Relaxed structures: ZnGeN2

Biaxial strain was applied to ZnGeN2 in the (0001) plane. Positive strain is tensile. The atoms and the rest of the lattice relaxed, so that the only stress is the imposed one.

ZnGeN2 (P3m1), +0.75% biaxial strain in the (0001) plane, relaxed in PBEsol (VASP) (doubtful):
{"group": "P3m1", "cell": {"a": 3.196, "c": 5.27}, "sites": [["Ge", "1b", "1/3", "2/3", 0.9776], ["N", "1a", 0, 0, 0.1145], ["N", "1b", "1/3", "2/3", 0.6392], ["Zn", "1a", 0, 0, 0.5087]]}

ZnGeN2 (P3m1), +1.5% biaxial strain in the (0001) plane, relaxed in PBEsol (VASP) (doubtful):
{"group": "P3m1", "cell": {"a": 3.22, "c": 5.251}, "sites": [["Ge", "1b", "1/3", "2/3", 0.9781], ["N", "1a", 0, 0, 0.114], ["N", "1b", "1/3", "2/3", 0.6379], ["Zn", "1a", 0, 0, 0.51]]}

ZnGeN2 (P3m1), +2.25% biaxial strain in the (0001) plane, relaxed in PBEsol (VASP) (doubtful):
{"group": "P3m1", "cell": {"a": 3.243, "c": 5.232}, "sites": [["Ge", "1b", "1/3", "2/3", 0.9786], ["N", "1a", 0, 0, 0.1135], ["N", "1b", "1/3", "2/3", 0.6366], ["Zn", "1a", 0, 0, 0.5113]]}

ZnGeN2 (P3m1), +2.25% biaxial strain in the (0001) plane, other dimensions held, relaxed in PBEsol (VASP) (doubtful):
{"group": "P3m1", "cell": {"a": 3.243, "c": 5.289}, "sites": [["Ge", "1b", "1/3", "2/3", 0.9774], ["N", "1a", 0, 0, 0.1133], ["N", "1b", "1/3", "2/3", 0.6382], ["Zn", "1a", 0, 0, 0.5111]]}
